Relaxed structures from a DFT study of interstitial Ti in ZnInGaO4 (R3m)

They can include metastable forms and reference structures, such as a clean host or a free molecule. Learned potentials proposed many of the starting structures, and made any amorphous part.

A periodic cell (Ga9In9O36TiZn9, charge +4), relaxed in r2SCAN:
64
Lattice="-4.966 -8.6013 0 4.966 -8.6013 0 -1.6553 -4.7785 8.5883" pbc="T T T"
Zn -0.265 -11.657 0.192
Zn 1.686 -8.276 0.194
Zn -1.395 -3.022 0.159
O 0.25 -9.7 0.254
O 1.654 -12.256 0.388
O 3.163 -9.642 0.385
O 0 -15.292 0.523
O -3.335 -9.546 0.498
O -1.675 -6.673 0.499
O -1.822 -12.523 0.613
O 1.658 -6.494 0.614
O 0.143 -3.905 0.623
O -1.567 -8.65 2.276
O -0.023 -11.453 2.368
O 3.327 -11.476 2.416
O 1.632 -8.586 2.368
O -0.042 -17.235 2.464
Ga -0.002 -15.289 2.461
O 1.663 -14.281 2.465
Ga 1.654 -12.386 2.498
Ga -3.29 -9.553 2.454
Ga 3.279 -9.573 2.498
Ga -1.647 -6.707 2.454
Ga -1.704 -12.419 2.571
O -3.311 -11.441 2.571
Ga 0.024 -9.569 2.597
Ga 1.628 -6.647 2.572
O -0.023 -5.744 2.572
Ga 0.039 -3.843 2.591
O -1.66 -14.332 2.658
O 0.038 -15.312 4.43
O 1.612 -12.355 4.442
O 3.231 -9.553 4.442
O -3.225 -9.503 4.422
O -1.658 -6.791 4.422
O -3.334 -15.385 4.497
O -4.968 -12.421 4.504
O -1.586 -12.355 4.497
O 0.013 -9.564 4.47
In 0.011 -17.281 5.297
In -1.703 -14.307 5.287
In 1.729 -14.304 5.295
In -3.306 -11.459 5.555
In 3.316 -11.471 5.563
In 0.012 -11.435 5.572
In -1.637 -8.611 5.556
In 1.634 -8.627 5.573
In -0.005 -5.741 5.554
O -4.964 -10.451 6.542
O -1.706 -4.809 6.541
O -3.255 -13.411 6.555
O -1.649 -10.498 6.6
O 1.66 -10.515 6.606
O -0.008 -7.656 6.599
O -1.44 -16.155 6.682
O 1.46 -16.133 6.723
O 0.029 -13.608 6.682
Ti -0.044 -15.262 7.631
Zn -3.312 -13.378 8.522
Zn -4.966 -10.492 8.5
Zn -1.695 -10.513 8.549
Zn 1.685 -10.53 8.543
Zn -0.019 -7.611 8.549
Zn -1.674 -4.79 8.498

A periodic cell (Ga9In9O36TiZn9, charge +2), relaxed in r2SCAN:
64
Lattice="-4.966 -8.6013 0 4.966 -8.6013 0 -1.6553 -4.7785 8.5883" pbc="T T T"
Zn -4.712 -8.506 0.188
Zn 1.4 -8.457 0.194
Zn -1.618 -3.153 0.192
O -0.009 -15.229 0.532
O 1.589 -12.457 0.533
O 3.285 -9.539 0.451
O -1.655 -6.694 0.508
O -1.688 -12.412 0.574
O -3.235 -9.636 0.606
O -0.069 -9.594 0.581
O 1.645 -6.616 0.582
O 0.102 -3.857 0.609
O -0.01 -17.247 2.376
Ga -0.11 -15.319 2.433
Ga 1.619 -12.322 2.433
O 3.338 -11.441 2.374
O 1.656 -8.604 2.425
Ga -1.566 -6.747 2.417
O -1.692 -14.305 2.493
O 1.653 -14.339 2.52
Ga -1.671 -12.419 2.539
O -0.048 -11.458 2.492
O -1.663 -8.625 2.521
O 0.011 -5.721 2.523
Ga -3.292 -9.583 2.576
Ga -0.024 -9.569 2.563
Ga 3.299 -9.552 2.596
Ga 1.649 -6.667 2.564
Ga 0.025 -3.832 2.579
O -3.309 -11.475 2.708
O -0.182 -15.422 4.361
O 1.675 -12.21 4.362
O -1.506 -6.78 4.387
O -1.655 -18.165 4.487
O -3.306 -15.318 4.483
O -5.058 -12.453 4.532
O -1.582 -12.471 4.536
O 0.023 -9.558 4.482
O -3.334 -9.47 4.531
In 1.636 -14.329 4.63
In -3.31 -11.473 5.518
In -1.627 -8.607 5.536
In 0.012 -5.761 5.54
In -0.028 -17.206 5.589
In -1.675 -14.361 5.561
In 3.295 -11.451 5.594
In 0.009 -11.447 5.561
In 1.655 -8.606 5.563
O -1.648 -16.242 6.623
O -3.328 -13.378 6.591
O -4.96 -10.519 6.597
O -1.667 -10.505 6.59
O 1.65 -10.528 6.625
O -0.016 -7.641 6.604
O 0.047 -13.415 6.79
O -3.299 -7.589 6.805
O -1.708 -4.831 6.803
Ti 1.652 -14.346 7.165
Zn -3.318 -13.405 8.544
Zn -4.965 -10.52 8.533
Zn -1.643 -10.5 8.542
Zn 0.016 -7.662 8.542
Zn -1.723 -16.25 8.578
Zn 1.619 -10.466 8.58

A periodic cell (Ga9In9O36TiZn9, charge +2, atomic moments summing to 1.6 μB), relaxed in r2SCAN:
64
Lattice="-4.966 -8.6013 0 4.966 -8.6013 0 -1.6553 -4.7785 8.5883" pbc="T T T"
Zn -4.72 -8.494 0.189
Zn 1.405 -8.464 0.199
Zn -1.631 -3.142 0.19
O -0.01 -15.22 0.517
O 1.582 -12.461 0.516
O 3.278 -9.539 0.489
O -1.672 -6.686 0.502
O -1.704 -12.406 0.57
O -3.247 -9.63 0.596
O -0.079 -9.585 0.564
O 1.63 -6.618 0.565
O 0.088 -3.849 0.596
O -0.025 -17.229 2.378
Ga -0.112 -15.308 2.428
Ga 1.608 -12.327 2.428
O 3.315 -11.44 2.376
O 1.645 -8.601 2.424
Ga -1.594 -6.732 2.41
O -1.699 -14.312 2.47
O 1.634 -14.33 2.516
Ga -1.678 -12.418 2.532
O -0.048 -11.451 2.469
Ga -0.037 -9.561 2.549
O -1.673 -8.61 2.505
Ga 1.634 -6.664 2.549
O -0.007 -5.722 2.506
Ga -3.304 -9.571 2.566
Ga 3.288 -9.548 2.581
Ga 0.009 -3.829 2.567
O -3.321 -11.468 2.704
O -0.155 -15.388 4.375
O 1.657 -12.249 4.374
O -1.548 -6.758 4.387
O -1.674 -18.154 4.474
O -3.319 -15.314 4.469
O -1.585 -12.471 4.514
O -3.347 -9.451 4.512
O 0.01 -9.548 4.469
O -0.115 -3.853 4.512
In 1.629 -14.326 4.621
In -3.323 -11.467 5.477
In -1.645 -8.606 5.531
In 0.004 -5.75 5.532
In -0.043 -17.204 5.588
In -1.697 -14.35 5.559
In -0.013 -11.435 5.559
In 3.286 -11.44 5.589
In 1.638 -8.598 5.564
O -1.663 -16.232 6.615
O -3.342 -13.367 6.578
O -4.966 -10.518 6.571
O -1.686 -10.5 6.578
O 1.634 -10.524 6.616
O -0.041 -7.627 6.589
O 0.052 -13.418 6.76
O -3.319 -7.562 6.774
O -1.736 -4.823 6.773
Ti 1.638 -14.333 7.19
Zn -3.328 -13.39 8.531
Zn -4.966 -10.519 8.502
Zn -1.66 -10.498 8.531
Zn 0.007 -7.656 8.53
Zn -1.733 -16.25 8.575
Zn 1.609 -10.461 8.576

A periodic cell (Ga9In9O36TiZn9, charge +3, atomic moments summing to 0.7 μB), relaxed in r2SCAN:
64
Lattice="-4.966 -8.6013 0 4.966 -8.6013 0 -1.6553 -4.7785 8.5883" pbc="T T T"
Zn -4.657 -8.477 0.195
Zn 1.361 -8.437 0.196
Zn -1.616 -3.209 0.195
O -0.004 -15.228 0.521
O 1.591 -12.463 0.521
O 3.297 -9.546 0.481
O -1.657 -6.694 0.514
O -1.689 -12.413 0.586
O -3.231 -9.643 0.606
O -0.072 -9.596 0.564
O 1.645 -6.615 0.565
O 0.105 -3.859 0.606
O -0.018 -17.237 2.388
Ga -0.099 -15.314 2.438
Ga 1.62 -12.334 2.436
O 3.325 -11.44 2.384
O 1.664 -8.611 2.408
Ga -1.584 -6.736 2.423
O -1.684 -14.319 2.494
O 1.644 -14.333 2.528
Ga -1.666 -12.423 2.546
O -0.033 -11.458 2.495
O -1.659 -8.616 2.528
O 0.005 -5.73 2.531
Ga -3.293 -9.577 2.583
Ga -0.02 -9.568 2.553
Ga 3.298 -9.553 2.619
Ga 1.65 -6.673 2.553
Ga 0.02 -3.835 2.584
O -3.311 -11.474 2.723
O -0.117 -15.386 4.4
O 1.676 -12.278 4.398
O -1.571 -6.745 4.417
O -1.666 -18.157 4.498
O -3.307 -15.334 4.473
O -1.57 -12.478 4.535
O -3.339 -9.452 4.533
O 0.035 -9.546 4.473
O -0.11 -3.857 4.534
In 1.631 -14.324 4.648
In -1.693 -14.364 5.548
In -3.314 -11.471 5.493
In 0.003 -11.428 5.547
In -1.623 -8.615 5.522
In 0.022 -5.763 5.521
In -0.036 -17.213 5.596
In 3.298 -11.438 5.598
In 1.651 -8.603 5.587
O -1.645 -16.233 6.621
O -3.331 -13.378 6.581
O -4.959 -10.52 6.59
O -1.669 -10.503 6.58
O 1.645 -10.535 6.622
O -0.033 -7.631 6.594
O 0.133 -13.463 6.714
O -1.775 -4.861 6.747
O -3.305 -7.511 6.751
Ti 1.656 -14.343 7.278
Zn -3.32 -13.397 8.535
Zn -4.955 -10.528 8.522
Zn -1.651 -10.504 8.533
Zn 0.025 -7.669 8.536
Zn -1.726 -16.259 8.58
Zn 1.624 -10.459 8.581

A periodic cell (Ga9In9O36TiZn9, charge +2), relaxed in r2SCAN:
64
Lattice="-4.966 -8.6013 0 4.966 -8.6013 0 -1.6553 -4.7785 8.5883" pbc="T T T"
Zn -1.659 -2.898 0.001
Zn 1.937 -8.491 0.207
Zn -2.009 -8.44 0.252
O -0.027 -15.308 0.484
O -1.67 -12.463 0.524
O 1.626 -12.411 0.544
O -0.029 -9.56 0.487
O 1.642 -6.586 0.542
O -3.435 -9.653 0.628
O 3.405 -9.627 0.625
O -1.682 -6.576 0.605
O -0.006 -3.843 0.555
Ga 0.059 -15.339 2.375
O -1.695 -8.587 2.423
O 1.629 -8.606 2.403
Ga 1.549 -6.695 2.425
O 1.618 -14.32 2.493
Ga -1.669 -12.413 2.466
Ga 1.629 -12.415 2.522
O 3.291 -11.491 2.533
O -0.037 -11.438 2.488
Ga -0.041 -9.541 2.533
O -0.035 -5.729 2.544
Ga -0.02 -3.832 2.518
O -0.001 -17.194 2.573
O -1.656 -14.393 2.59
O -3.311 -11.507 2.567
Ga -3.351 -9.602 2.574
Ga 3.327 -9.586 2.567
Ga -1.689 -6.644 2.575
O 0.075 -15.311 4.436
O -1.657 -12.65 4.448
O 1.574 -6.733 4.407
O -1.691 -18.112 4.477
O -4.983 -12.439 4.47
O 1.618 -12.438 4.459
O -3.297 -9.576 4.489
O -0.035 -9.546 4.456
O -1.687 -6.708 4.492
Ti -1.653 -14.663 4.642
In -3.354 -11.487 5.509
In -0.01 -11.482 5.489
In 3.29 -11.467 5.522
In 0.012 -17.228 5.562
In 1.662 -14.328 5.6
In -1.674 -8.613 5.573
In 1.609 -8.626 5.569
In -0.057 -5.724 5.575
O -1.677 -16.089 6.457
O -1.674 -10.598 6.556
O -5.016 -10.481 6.585
O 1.643 -10.493 6.558
O -3.335 -7.655 6.619
O -0.007 -7.644 6.599
O -1.683 -4.758 6.595
O -3.694 -13.17 6.842
O 0.292 -13.186 6.82
In -1.71 -13.893 7.056
Zn -0.015 -19.082 8.526
Zn -1.704 -10.487 8.521
Zn 1.649 -10.522 8.477
Zn -1.666 -4.814 8.52
Zn -1.675 -16.342 8.585
Zn -0.032 -7.681 8.558

A periodic cell (Ga9In9O36TiZn9, charge +4), relaxed in r2SCAN:
64
Lattice="-4.966 -8.6013 0 4.966 -8.6013 0 -1.6553 -4.7785 8.5883" pbc="T T T"
Zn -0.009 -17.13 0.049
Zn 1.574 -14.23 0.034
Zn 3.242 -11.416 0.033
Zn -3.261 -11.428 0.071
Zn -1.907 -8.614 0.245
Zn 1.905 -8.637 0.231
Ti 0.006 -5.593 0.211
O -0.001 -9.405 0.516
O -1.532 -6.599 0.458
O 1.58 -6.579 0.549
O -0.04 -15.247 0.613
O -1.629 -12.38 0.617
O 1.605 -12.333 0.596
O -0.018 -3.81 0.553
O -3.441 -9.588 0.675
O 3.44 -9.588 0.676
O 1.703 -14.312 2.408
O -1.69 -8.521 2.439
O -0.02 -5.683 2.391
O 3.333 -11.457 2.543
O 1.68 -8.544 2.455
Ga 0.025 -15.257 2.564
O -1.674 -14.305 2.636
Ga -1.646 -12.369 2.568
Ga 1.656 -12.381 2.554
O -3.342 -11.463 2.566
O -0.001 -11.375 2.592
Ga -3.351 -9.535 2.642
Ga -0.007 -9.474 2.564
Ga 3.35 -9.542 2.645
Ga 1.654 -6.655 2.641
O 0.006 -17.153 2.651
Ga -1.675 -6.641 2.702
Ga -0.018 -3.769 2.702
O -3.429 -15.26 4.532
O 0.09 -15.228 4.51
O 1.675 -12.448 4.498
O -0.049 -9.456 4.518
O -1.686 -18.134 4.555
O -4.985 -12.465 4.586
O -1.672 -12.36 4.554
O -3.237 -9.534 4.572
O -1.634 -6.64 4.564
In -1.659 -14.378 5.326
In 0.059 -11.407 5.413
In -3.381 -11.422 5.535
In -0.003 -17.16 5.592
In 1.667 -14.302 5.647
In 3.291 -11.438 5.627
In 1.639 -8.567 5.64
In -1.652 -8.533 5.63
In -0.03 -5.718 5.72
O -1.666 -16.143 6.594
O 1.599 -10.493 6.631
O -3.284 -13.316 6.73
O -0.029 -13.288 6.708
O -4.964 -10.475 6.662
O -3.307 -7.626 6.672
O -0.02 -7.638 6.714
O -1.679 -4.732 6.694
O -1.632 -10.636 6.9
Zn -1.648 -12.702 7.562
Zn -3.256 -19.025 8.567
Zn -1.668 -16.149 8.557

A periodic cell (Ga9In9O36TiZn9, charge +2), relaxed in r2SCAN:
64
Lattice="-4.966 -8.6013 0 4.966 -8.6013 0 -1.6553 -4.7785 8.5883" pbc="T T T"
O 1.843 -12.536 0.01
Zn 1.565 -8.562 0.042
Zn 3.23 -5.678 0.042
Zn -0.037 -5.716 0.076
Zn -3.396 -5.998 0.205
Zn -1.484 -2.668 0.21
O -1.664 -12.355 0.537
O -0.064 -9.59 0.536
O 1.595 -6.657 0.54
O -0.131 -15.348 0.6
O -3.338 -9.544 0.606
O 3.289 -9.419 0.6
O -1.648 -6.797 0.602
O 0.088 -3.781 0.601
O 0.115 -11.537 2.337
O 1.627 -14.252 2.36
O 3.221 -11.487 2.363
Ga -0.072 -15.219 2.519
O -1.718 -14.286 2.47
Ga -1.626 -12.394 2.486
Ga -3.322 -9.555 2.529
Ga -0.014 -9.601 2.486
Ga 3.21 -9.533 2.519
O 1.579 -8.572 2.47
Ga -1.669 -6.688 2.524
Ga 1.603 -6.66 2.513
O -0.044 -5.712 2.489
Ga -0.012 -3.817 2.523
O -0.057 -17.172 2.691
O -3.302 -11.466 2.664
O -1.656 -8.616 2.666
Ga 1.668 -12.435 2.786
O -3.346 -15.273 4.434
O 0.009 -15.08 4.428
O 3.132 -9.673 4.429
O -1.747 -6.585 4.437
O -0.139 -3.799 4.437
O -1.547 -12.386 4.457
O 0.02 -9.674 4.457
O -3.327 -9.552 4.517
O 1.636 -12.416 4.617
In -0.242 -17.065 5.069
In -3.329 -11.568 5.277
In -1.579 -8.54 5.274
In -0.037 -5.715 5.514
In -1.705 -14.297 5.559
In 1.597 -8.581 5.56
In 1.624 -14.315 5.68
In 3.274 -11.456 5.678
In -0.046 -11.444 5.688
O -1.751 -16.193 6.53
O -3.353 -13.348 6.534
O -0.049 -7.627 6.533
O -1.659 -4.778 6.64
O -0.061 -13.352 6.67
O -4.906 -10.797 6.749
O 1.601 -10.477 6.671
O -1.982 -10.326 6.668
O -3.035 -7.559 6.745
Ti -3.787 -9.283 7.095
Zn -1.616 -16.275 8.505
Zn -3.327 -13.42 8.487
Zn 0.017 -7.616 8.486
Zn -1.654 -4.785 8.568

A periodic cell (Ga9In9O36TiZn9, charge +2, atomic moments summing to 1.6 μB), relaxed in r2SCAN:
64
Lattice="-4.966 -8.6013 0 4.966 -8.6013 0 -1.6553 -4.7785 8.5883" pbc="T T T"
O 1.877 -12.556 0.035
Zn 1.563 -8.575 0.049
Zn 3.239 -5.673 0.05
Zn 0.024 -5.754 0.101
Zn 1.525 -14.585 0.204
Zn 3.457 -11.236 0.206
O -1.675 -12.35 0.53
O -0.077 -9.583 0.529
O -0.146 -15.359 0.604
O -3.335 -9.548 0.593
O 3.292 -9.402 0.604
O -1.662 -6.758 0.554
O 1.632 -6.68 0.564
O 0.052 -3.79 0.554
O 0.109 -11.532 2.3
O 1.616 -14.255 2.352
O 3.22 -11.476 2.353
Ga -0.073 -15.22 2.534
O -1.715 -14.279 2.49
Ga -1.631 -12.383 2.486
Ga -0.026 -9.601 2.486
Ga -3.342 -9.542 2.52
Ga 3.211 -9.531 2.534
O 1.575 -8.58 2.49
Ga -1.681 -6.669 2.51
Ga 1.619 -6.67 2.537
O -0.034 -5.717 2.476
Ga -0.034 -3.815 2.509
O -0.061 -17.169 2.703
O -3.327 -11.455 2.663
O -1.678 -8.599 2.663
Ga 1.661 -12.429 2.777
O -1.753 -6.567 4.433
O -0.158 -3.803 4.433
O -3.328 -15.284 4.469
O 0.026 -15.116 4.456
O -1.553 -12.376 4.458
O 0.005 -9.671 4.458
O 3.172 -9.67 4.456
O -3.377 -9.522 4.549
O 1.613 -12.402 4.609
In -0.204 -17.086 5.088
In -3.344 -11.572 5.241
In -1.586 -8.524 5.243
In -0.043 -5.712 5.51
In -1.682 -14.299 5.564
In 1.608 -8.6 5.564
In 1.623 -14.287 5.671
In 3.251 -11.468 5.67
In -0.054 -11.438 5.704
O -1.639 -16.26 6.526
O -3.351 -13.338 6.522
O -0.058 -7.635 6.522
O -1.655 -4.78 6.644
O -0.064 -13.358 6.681
O -4.921 -10.693 6.689
O 1.604 -10.471 6.682
O -1.938 -10.353 6.673
O -3.135 -7.597 6.691
Ti -3.66 -9.358 7.181
Zn -1.603 -16.282 8.527
Zn -3.335 -13.411 8.477
Zn 0.011 -7.616 8.477
Zn -1.65 -4.786 8.568

A periodic cell (Ga9In9O36TiZn9, charge +2), relaxed in r2SCAN:
64
Lattice="-4.966 -8.6013 0 4.966 -8.6013 0 -1.6553 -4.7785 8.5883" pbc="T T T"
Zn -0.004 -17.129 0.05
Zn 1.58 -14.24 0.049
Zn 3.238 -11.413 0.036
Zn -3.255 -11.427 0.07
Zn -1.893 -8.624 0.239
Zn 1.895 -8.628 0.219
Ti -0.001 -5.593 0.209
O -0.002 -9.425 0.527
O -1.544 -6.584 0.472
O -0.013 -3.807 0.541
O -0.044 -15.247 0.613
O -1.623 -12.38 0.615
O 1.606 -12.339 0.592
O 1.585 -6.554 0.553
O -3.442 -9.589 0.672
O 3.437 -9.583 0.666
O 1.697 -14.312 2.41
O -1.696 -8.521 2.434
O 1.685 -8.54 2.442
O -0.023 -5.676 2.389
O 3.33 -11.453 2.528
O 0.001 -17.153 2.643
Ga 0.022 -15.256 2.567
O -1.672 -14.301 2.643
Ga -1.645 -12.366 2.568
Ga 1.656 -12.382 2.553
O -3.343 -11.462 2.559
O 0.003 -11.38 2.601
Ga -3.352 -9.535 2.639
Ga -0.006 -9.475 2.564
Ga 3.347 -9.541 2.641
Ga 1.653 -6.65 2.638
Ga -1.675 -6.641 2.7
Ga -0.019 -3.766 2.697
O -3.432 -15.267 4.529
O 0.093 -15.236 4.509
O 1.69 -12.449 4.495
O -0.043 -9.453 4.517
O -1.685 -18.139 4.553
O -4.993 -12.463 4.579
O -1.679 -12.347 4.553
O -3.246 -9.533 4.569
O -1.633 -6.646 4.568
In -1.658 -14.378 5.325
In 0.066 -11.412 5.409
In -3.39 -11.423 5.543
In -0.004 -17.163 5.601
In 3.292 -11.441 5.638
In 1.645 -8.569 5.646
In -1.655 -8.545 5.647
In 1.668 -14.303 5.656
In -0.029 -5.718 5.728
O -1.663 -16.149 6.596
O 1.601 -10.495 6.635
O -3.295 -13.324 6.725
O -0.011 -13.288 6.697
O -4.971 -10.474 6.674
O -3.31 -7.628 6.68
O -0.012 -7.643 6.718
O -1.676 -4.732 6.699
O -1.629 -10.616 6.903
Zn -1.647 -12.705 7.543
Zn -3.259 -19.026 8.571
Zn -1.665 -16.152 8.557

A periodic cell (Ga9In9O36TiZn9, charge +3, atomic moments summing to 0.7 μB), relaxed in r2SCAN:
64
Lattice="-4.966 -8.6013 0 4.966 -8.6013 0 -1.6553 -4.7785 8.5883" pbc="T T T"
Zn -0.007 -17.13 0.049
Zn 1.58 -14.237 0.045
Zn 3.238 -11.413 0.034
Zn -3.26 -11.427 0.069
Zn -1.896 -8.624 0.244
Zn 1.896 -8.631 0.226
Ti 0.002 -5.594 0.21
O -0.003 -9.414 0.521
O -1.539 -6.591 0.472
O -0.016 -3.808 0.546
O -0.043 -15.247 0.614
O -1.627 -12.379 0.616
O 1.605 -12.336 0.594
O 1.584 -6.566 0.551
O -3.442 -9.588 0.673
O 3.435 -9.584 0.67
O 1.699 -14.312 2.409
O -1.692 -8.523 2.438
O 1.682 -8.543 2.449
O -0.02 -5.679 2.391
O 3.331 -11.455 2.533
O 0.003 -17.153 2.646
Ga 0.023 -15.256 2.566
O -1.673 -14.302 2.639
Ga -1.646 -12.366 2.567
Ga 1.656 -12.382 2.554
O -3.343 -11.462 2.564
O 0.001 -11.377 2.596
Ga -3.352 -9.535 2.64
Ga -0.007 -9.475 2.567
Ga 3.348 -9.542 2.643
Ga 1.654 -6.653 2.64
Ga -1.674 -6.642 2.699
Ga -0.019 -3.767 2.698
O -3.429 -15.264 4.53
O 0.091 -15.233 4.509
O 1.684 -12.448 4.496
O -0.045 -9.456 4.52
O -1.685 -18.137 4.554
O -4.99 -12.464 4.581
O -1.675 -12.352 4.554
O -3.242 -9.534 4.571
O -1.632 -6.643 4.566
In -1.658 -14.378 5.325
In 0.064 -11.411 5.41
In -3.387 -11.423 5.537
In -0.003 -17.162 5.597
In 3.292 -11.44 5.634
In 1.644 -8.568 5.644
In -1.654 -8.54 5.638
In 1.667 -14.302 5.65
In -0.028 -5.717 5.723
O -1.664 -16.146 6.595
O 1.6 -10.494 6.634
O -3.289 -13.32 6.726
O -0.02 -13.287 6.701
O -4.967 -10.475 6.67
O -3.308 -7.626 6.676
O -0.016 -7.641 6.715
O -1.677 -4.733 6.696
O -1.632 -10.626 6.903
Zn -1.648 -12.701 7.546
Zn -3.258 -19.025 8.57
Zn -1.666 -16.151 8.557

A periodic cell (Ga25In25O100TiZn25, charge +4), relaxed in r2SCAN:
176
Lattice="-8.2766 -4.7785 8.5883 0 9.557 8.5883 -8.2766 4.7785 -8.5883" pbc="T T T"
Ga -9.947 3.818 -6.087
Ga -6.607 3.817 -6.086
Ga -8.276 6.692 -6.067
O -8.277 4.772 -5.928
O -10.011 3.764 -4.126
O -6.545 3.766 -4.125
O -8.278 6.696 -4.04
In -8.278 4.665 -3.328
In -10.021 7.644 -3.167
In -6.535 7.645 -3.164
In -13.257 1.907 -3.066
In -3.3 1.907 -3.063
In -8.277 10.59 -3.095
In -9.956 1.891 -2.972
In -6.599 1.893 -2.972
In -11.638 4.749 -3.049
In -4.918 4.749 -3.044
O -11.615 2.871 -1.974
O -8.277 2.919 -2.012
O -4.942 2.872 -1.971
O -9.932 5.753 -1.936
O -6.624 5.757 -1.929
O -8.265 8.382 -1.735
Zn -8.282 6.359 -1.119
Zn -13.25 0.008 -0.013
Zn -11.643 2.813 -0.012
Zn -4.912 2.813 -0.009
Zn -8.276 2.907 -0.028
Zn -9.939 0.016 0.055
Zn -6.613 0.015 0.051
Ti -8.275 8.696 0.138
Zn -10.204 5.654 0.17
Zn -6.354 5.654 0.169
O -8.277 4.937 0.437
O -9.825 7.697 0.44
O -8.28 10.488 0.443
O -9.935 1.967 0.538
O -6.618 1.963 0.538
O -6.718 7.705 0.471
O -13.294 1.908 0.57
O -3.26 1.905 0.568
O -11.76 4.716 0.607
O -4.794 4.717 0.605
O -8.284 8.627 2.348
O -8.275 2.956 2.417
O -9.969 5.77 2.379
O -6.581 5.765 2.381
O -11.548 8.571 2.43
O -4.998 8.575 2.444
O -9.897 11.449 2.448
O -6.659 11.448 2.447
Ga -11.584 -0.955 2.519
Ga -8.276 -0.95 2.513
Ga -4.97 -0.956 2.518
O -13.246 -0.011 2.5
O -9.932 0.025 2.468
O -6.62 0.025 2.472
O -3.308 -0.01 2.503
Ga -13.245 1.892 2.517
Ga -9.924 1.937 2.512
Ga -6.627 1.936 2.513
Ga -3.309 1.892 2.515
O -11.6 2.856 2.534
O -4.952 2.856 2.531
Ga -14.923 4.772 2.527
Ga -8.275 4.832 2.545
Ga -1.628 4.773 2.526
Ga -13.248 7.636 2.534
Ga -3.305 7.636 2.534
Ga -11.582 10.506 2.53
Ga -4.972 10.507 2.529
O -14.901 2.86 2.625
O -1.651 2.86 2.619
Ga -11.656 4.752 2.579
Ga -4.896 4.752 2.578
O -13.29 5.728 2.584
O -3.262 5.728 2.58
Ga -6.604 7.651 2.644
Ga -9.946 7.648 2.66
Ga -8.278 10.549 2.671
O -8.278 -0.955 4.446
O -11.564 -0.963 4.458
O -4.991 -0.964 4.457
O -13.203 1.859 4.482
O -9.897 1.929 4.452
O -6.654 1.929 4.454
O -3.353 1.861 4.48
O -14.944 4.781 4.532
O -11.556 4.796 4.49
O -8.278 4.842 4.459
O -4.993 4.794 4.491
O -1.608 4.78 4.532
O -13.213 7.668 4.479
O -9.89 7.654 4.527
O -6.668 7.656 4.516
O -3.334 7.663 4.48
O -11.563 10.488 4.467
O -8.278 10.476 4.544
O -4.991 10.494 4.467
In -8.277 -2.862 5.521
In -9.912 -0.001 5.522
In -6.64 -0.002 5.522
In -11.551 2.859 5.539
In -5 2.859 5.545
In -3.317 5.75 5.548
In -13.233 5.752 5.542
In -14.893 8.626 5.526
In -1.66 8.623 5.53
In -8.277 2.876 5.552
In -9.928 5.732 5.631
In -6.626 5.734 5.622
In -11.596 8.609 5.605
In -4.959 8.608 5.59
In -8.276 8.599 5.705
O -9.923 -1.911 6.589
O -6.631 -1.911 6.59
O -4.984 0.95 6.598
O -11.568 0.951 6.596
O -8.276 0.954 6.595
O -13.237 3.816 6.587
O -9.924 3.812 6.623
O -6.629 3.814 6.622
O -3.312 3.814 6.591
O -14.912 6.69 6.597
O -11.597 6.692 6.629
O -4.958 6.693 6.624
O -1.638 6.687 6.6
O -13.259 9.571 6.613
O -3.298 9.567 6.61
O -8.275 6.674 6.667
O -9.951 9.562 6.662
O -6.601 9.561 6.658
Zn -9.91 -1.921 8.536
Zn -6.643 -1.92 8.535
Zn -11.475 0.945 8.546
Zn -8.276 0.948 8.549
Zn -5.079 0.946 8.547
Zn -13.149 3.861 8.541
Zn -3.404 3.862 8.549
Zn -14.822 6.766 8.544
Zn -1.732 6.766 8.547
Zn -9.92 3.807 8.6
Zn -6.635 3.812 8.597
Zn -11.571 6.703 8.604
Zn -8.276 6.681 8.646
Zn -4.984 6.703 8.598
Zn -3.306 9.563 8.57
O -11.597 2.832 9.149
O -8.275 2.838 9.148
O -4.958 2.832 9.148
O -13.259 5.731 9.137
O -9.945 5.714 9.142
O -6.607 5.716 9.144
O -3.3 5.734 9.137
O -14.933 8.623 9.148
O -11.608 8.61 9.142
O -8.275 8.609 9.136
O -4.945 8.607 9.143
O -1.623 8.624 9.148
O -8.275 -2.882 9.18
O -9.889 -0.037 9.166
O -6.663 -0.038 9.168
Ga -8.276 2.873 11.105
O -9.941 3.815 11.082
O -6.611 3.815 11.086
Ga -9.935 5.732 11.108
Ga -6.617 5.732 11.108
O -11.605 6.683 11.078
O -8.276 6.689 11.065
O -4.948 6.682 11.085
O -8.276 0.961 11.156
O -9.936 5.739 13.044
O -6.621 5.74 13.044
O -8.278 2.91 13.051
O -8.277 4.787 15.175
Zn -8.277 4.805 17.111
